Relaxed structures: TaNb2WSe8

One point defect at a time was put into TaNb2WSe8: Se vacancy (next to 1 Nb and 2 Ta); Ta interstitial; O interstitial. The perfect cell has 24 atoms. Its lattice was held, and the atoms relaxed.

TaNb2WSe8 (Pmm2), relaxed in r2SCAN+rVV10:
{"group": "Pmm2", "cell": {"a": 3.42, "b": 13.001, "c": 5.934}, "sites": [["Nb", "1a", 0, 0, 0.3228], ["Nb", "1b", 0, 0.5, 0.6764], ["Se", "2g", 0, 0.1259, 0.6662], ["Se", "2g", 0, 0.3761, 0.3285], ["Se", "2h", 0.5, 0.1314, 0.1675], ["Se", "2h", 0.5, 0.3707, 0.8372], ["Ta", "1c", 0.5, 0, 0.8451], ["W", "1d", 0.5, 0.5, 0.157]]}

A neutral Se vacancy (next to 1 Nb and 2 Ta) in TaNb2WSe8 (Pmm2), 24-atom cell, relaxed in r2SCAN+D3(BJ):
23
Lattice="-6.8319 0 0 3.416 0 5.9266 0 12.9381 0" pbc="T T T"
Ta -4.897 12.877 0.841
Ta -1.935 12.877 0.841
Se -5.123 4.794 0.968
Se -1.709 4.794 0.968
Se -5.126 8.133 0.969
Se -1.706 8.133 0.969
Nb -3.416 6.464 1.938
Nb 0 6.461 1.94
Se 0 11.732 1.949
Se -3.416 1.685 1.997
Se -3.416 11.153 1.978
Se 0 4.846 3.987
Se -3.416 4.851 3.986
Se -3.416 8.075 3.986
Se 0 8.08 3.984
Nb -3.416 12.904 3.955
Nb 0 12.935 4.172
Se -1.708 11.167 4.911
Se 1.708 11.167 4.911
Se -1.745 1.708 4.954
Se 1.745 1.708 4.954
W -1.703 6.464 4.984
W 1.703 6.464 4.984

A neutral Se vacancy (next to 1 Nb and 2 Ta) in TaNb2WSe8 (Pmm2), 24-atom cell, relaxed in rVV10:
23
Lattice="-6.929 0 0 3.4645 0 6.0109 0 13.0588 0" pbc="T T T"
Ta -4.961 13.004 0.848
Ta -1.968 13.004 0.848
Se -5.196 4.816 0.984
Se -1.733 4.816 0.984
Se -5.2 8.223 0.986
Se -1.729 8.223 0.986
Se -3.464 1.724 2.03
Nb -3.464 6.52 1.964
Nb 0 6.515 1.971
Se -3.464 11.242 2.009
Se 0 11.853 1.978
Se -3.464 4.875 4.04
Se 0 4.865 4.041
Se -3.464 8.164 4.041
Se 0 8.172 4.038
Nb -3.464 13.027 4.011
Nb 0 0.002 4.238
Se -1.771 1.747 5.021
Se 1.771 1.747 5.021
Se -1.734 11.255 4.981
Se 1.734 11.255 4.981
W -1.725 6.52 5.056
W 1.725 6.52 5.056

A neutral Se vacancy (next to 1 Nb and 2 Ta) in TaNb2WSe8 (Pmm2), 24-atom cell, relaxed in r2SCAN+rVV10:
23
Lattice="-6.8404 0 0 3.4202 0 5.9341 0 13.0005 0" pbc="T T T"
Ta -4.903 12.942 0.844
Ta -1.937 12.942 0.844
Se -5.129 4.822 0.968
Se -1.711 4.822 0.968
Se -5.132 8.162 0.969
Se -1.708 8.162 0.969
Nb -3.42 6.492 1.941
Nb 0 6.489 1.942
Se -3.42 1.689 2
Se -3.42 11.217 1.98
Se 0 11.796 1.952
Se -3.42 4.877 3.991
Se 0 4.873 3.992
Se -3.42 8.105 3.991
Se 0 8.109 3.99
Nb -3.42 12.969 3.96
Nb 0 0.001 4.177
Se -1.71 11.232 4.919
Se 1.71 11.232 4.919
Se -1.747 1.711 4.962
Se 1.747 1.711 4.962
W -1.706 6.492 4.989
W 1.706 6.492 4.989

A neutral Ta interstitial in TaNb2WSe8 (Pmm2), 24-atom cell, relaxed in r2SCAN+D3(BJ):
25
Lattice="-6.8319 0 0 3.416 0 5.9266 0 12.9381 0" pbc="T T T"
Ta -3.484 2.911 0.06
Ta -5.201 0.158 1.011
Ta -1.767 0.158 1.011
Se -5.163 4.816 0.972
Se -1.806 4.816 0.972
Se -5.212 8.152 1.012
Se -1.756 8.152 1.012
Se -0.068 1.825 1.999
Nb -3.484 6.516 2.024
Nb -0.068 6.479 2.013
Se -3.484 11.379 1.967
Se -0.068 11.431 2
Se -3.484 1.781 2.18
Nb -3.484 0.011 4.005
Nb -0.068 0.163 3.982
Se -3.484 4.888 4.015
Se -0.068 8.122 4.007
Se -3.484 8.165 4.019
Se -0.068 4.851 4.073
Se -1.912 1.81 4.891
Se 1.776 1.81 4.891
W -1.795 6.517 4.982
W 1.659 6.517 4.982
Se -1.744 11.362 4.997
Se 1.607 11.362 4.997

A neutral Ta interstitial in TaNb2WSe8 (Pmm2), 24-atom cell, relaxed in rVV10:
25
Lattice="-6.929 0 0 3.4645 0 6.0109 0 13.0588 0" pbc="T T T"
Ta -3.534 2.916 0.06
Ta -5.277 0.143 1.023
Ta -1.79 0.143 1.023
Se -5.237 4.866 0.991
Se -1.831 4.866 0.991
Se -5.285 8.268 1.029
Se -1.783 8.268 1.029
Se -0.069 1.846 2.027
Nb -0.069 6.563 2.039
Se -3.534 11.446 1.993
Se -0.069 11.503 2.03
Nb -3.534 6.599 2.054
Se -3.534 1.791 2.222
Nb -0.069 0.15 4.038
Se -3.534 4.936 4.071
Se -0.069 4.903 4.127
Se -0.069 8.237 4.063
Se -3.534 8.282 4.075
Nb -3.534 13.032 4.064
Se -1.95 1.825 4.952
Se 1.811 1.825 4.952
W -1.823 6.6 5.055
W 1.684 6.6 5.055
Se -1.765 11.427 5.068
Se 1.626 11.427 5.068

A neutral Ta interstitial in TaNb2WSe8 (Pmm2), 24-atom cell, relaxed in r2SCAN+rVV10:
25
Lattice="-6.8404 0 0 3.4202 0 5.9341 0 13.0005 0" pbc="T T T"
Ta -3.489 2.925 0.06
Ta -5.208 0.166 1.011
Ta -1.769 0.166 1.011
Se -5.168 4.837 0.973
Se -1.81 4.837 0.973
Se -5.219 8.178 1.013
Se -1.758 8.178 1.013
Se -0.068 1.835 2.001
Nb -3.489 6.54 2.027
Nb -0.068 6.501 2.016
Se -3.489 11.449 1.97
Se -0.068 11.499 2.002
Se -3.489 1.79 2.18
Nb -3.489 0.022 4.01
Nb -0.068 0.171 3.987
Se -3.489 4.91 4.02
Se -0.068 8.147 4.013
Se -3.489 8.191 4.025
Se -0.068 4.873 4.08
Se -1.913 1.82 4.898
Se 1.776 1.82 4.898
W -1.798 6.54 4.989
W 1.661 6.54 4.989
Se -1.746 11.431 5.003
Se 1.61 11.431 5.003

A neutral O interstitial in TaNb2WSe8 (Pmm2), 24-atom cell, relaxed in r2SCAN+D3(BJ):
25
Lattice="-6.8319 0 0 3.416 0 5.9266 0 12.9381 0" pbc="T T T"
O -6.539 12.503 0.211
Ta -1.661 12.923 0.926
Ta -4.953 0.281 0.999
Se -5.063 4.832 0.991
Se -1.647 4.756 1.002
Se -5.069 8.116 0.986
Se -1.651 8.183 0.991
Se -3.54 11.357 1.905
Nb -3.303 6.471 1.959
Nb 0.003 6.468 1.954
Se -3.196 1.771 2.108
Se 0.115 1.751 2.1
Se -0.353 11.106 2.4
Se -3.369 4.853 4.01
Se 0.078 4.854 4.011
Se -3.376 8.083 4.009
Se 0.089 8.057 4.016
Nb -3.441 12.922 4.029
Nb 0.181 0.124 4.073
Se -1.54 11.084 4.459
Se -1.547 1.801 4.928
Se 1.689 11.171 4.945
Se 1.851 1.804 5.029
W -1.652 6.468 4.972
W 1.779 6.458 5.056

A neutral O interstitial in TaNb2WSe8 (Pmm2), 24-atom cell, relaxed in rVV10:
25
Lattice="-6.929 0 0 3.4645 0 6.0109 0 13.0588 0" pbc="T T T"
O -6.629 12.607 0.235
Ta -4.995 0.304 0.933
Se -5.125 4.831 1.018
Se -1.662 4.821 1.024
Se -5.131 8.244 1.013
Se -1.664 8.238 1.011
Ta -1.691 13.042 0.95
Se -3.614 11.458 1.929
Nb -3.393 6.534 1.998
Nb 0.067 6.529 1.99
Se -3.257 1.803 2.141
Se 0.123 1.766 2.113
Se -0.368 11.179 2.432
Nb 0.125 0.12 4.132
Se -3.391 4.881 4.07
Se 0.074 4.884 4.072
Se 0.089 8.144 4.079
Se -3.401 8.178 4.071
Nb -3.463 13.042 4.089
Se -1.582 11.138 4.544
Se -1.585 1.885 4.965
Se 1.694 11.278 5.01
Se 1.858 1.814 5.084
W -1.668 6.53 5.09
W 1.818 6.516 5.102

A neutral O interstitial in TaNb2WSe8 (Pmm2), 24-atom cell, relaxed in r2SCAN+rVV10:
25
Lattice="-6.8404 0 0 3.4202 0 5.9341 0 13.0005 0" pbc="T T T"
O -6.548 12.565 0.213
Ta -1.662 12.986 0.927
Ta -4.959 0.282 0.996
Se -1.649 4.784 1.003
Se -5.07 4.861 0.992
Se -5.075 8.147 0.987
Se -1.653 8.215 0.993
Se -3.544 11.42 1.908
Nb -3.307 6.501 1.961
Nb 0.002 6.499 1.957
Se -3.201 1.773 2.109
Se 0.116 1.753 2.102
Se -0.353 11.166 2.403
Se -3.373 4.882 4.015
Se 0.078 4.883 4.017
Se -3.38 8.115 4.014
Se 0.088 8.09 4.022
Nb -3.444 12.986 4.035
Nb 0.181 0.125 4.077
Se -1.542 11.144 4.467
Se -1.549 1.805 4.933
Se 1.854 1.806 5.036
W -1.654 6.498 4.978
Se 1.692 11.233 4.952
W 1.781 6.489 5.063
